HfZrNi6B (P4mm)

This crystal was derived from HfZrIr6B (P4mm; itself made from Hf2Ir6B by substitution) by replacing Ir by Ni.

VASP relaxed the cell in PBE, with PBE PAW potentials (B, Ni, Zr_sv, Hf_pv), a 520 eV cutoff, Gaussian smearing of 0.1 eV. A copy was also relaxed with the machine-learned potential SevenNet-0.

Computing times, on virtual CPUs of a shared server
Method | k-points | One run
PBE (VASP) | 8×8×4 | 3.8 min on 2 CPUs
SevenNet-0 | n/a | under 1 s on 1 CPU
One run is the wall time to compute the 9-atom cell from scratch, at fixed geometry with those k-points, plus any analysis of its bands, orbitals and charges, which differs between methods.

The density of states is a broadened average over interpolated bands, and can be 20% or more from the value at the Fermi level itself. The properties listed below are for a state with no moment on Ni.

The crystal is tetragonal (P4mm). Its primitive cell in POSCAR format:
HfZrNi6B
1.0
3.6174 0 0
0 3.6174 0
0 0 8.5268
B Zr Hf Ni
1 1 1 6
Direct
0.5 0.5 0.9191
0 0 0.7716
0 0 0.2729
0 0.5 0.0403
0 0.5 0.4982
0.5 0.5 0.6847
0.5 0.5 0.2746
0.5 0 0.0403
0.5 0 0.4982

At 0 K, SevenNet-0 finds no imaginary vibration in a supercell of 36 atoms.

Method | Formation energy (eV/atom) | Volume per atom (Å³) | Bulk modulus (GPa) | Density of states at E_F (states/eV per atom)
PBE | −0.469 | 12.40 | n/a | 0.46
SevenNet-0 | −0.491 | 12.46 | 196 | n/a

It has no band gap in PBE.